Relaxed structures: LiAg2Sn

The Li and Sn atoms of LiAg2Sn were arranged in different patterns on the sites that they share. All patterns used one cell of 16 atoms with 8 of these sites, and the atoms and the lattice relaxed.

LiAg2Sn (P4/mmm), relaxed in r2SCAN:
{"group": "P4/mmm", "cell": {"a": 4.211, "c": 4.096}, "sites": [["Ag", "2e", 0, 0.5, 0.5], ["Li", "1a", 0, 0, 0], ["Sn", "1c", 0.5, 0.5, 0]]}

LiAg2Sn (P4/mmm), relaxed in PBEsol:
{"group": "P4/mmm", "cell": {"a": 4.177, "c": 4.029}, "sites": [["Ag", "2e", 0, 0.5, 0.5], ["Li", "1a", 0, 0, 0], ["Sn", "1c", 0.5, 0.5, 0]]}

LiAg2Sn (P42/mmc), relaxed in PBEsol:
{"group": "P4_2/mmc", "cell": {"a": 6.609, "c": 6.51}, "sites": [["Ag", "8n", 0.2707, 0.2707, 0.25], ["Li", "2b", 0.5, 0.5, 0], ["Li", "2c", 0, 0.5, 0], ["Sn", "2a", 0, 0, 0], ["Sn", "2d", 0, 0.5, 0.5]]}

LiAg2Sn (Pm-3m), relaxed in PBEsol:
{"group": "Pm-3m", "cell": {"a": 6.555}, "sites": [["Ag", "8g", 0.2711, 0.2711, 0.2711], ["Li", "1b", 0.5, 0.5, 0.5], ["Li", "3c", 0, 0.5, 0.5], ["Sn", "1a", 0, 0, 0], ["Sn", "3d", 0, 0, 0.5]]}
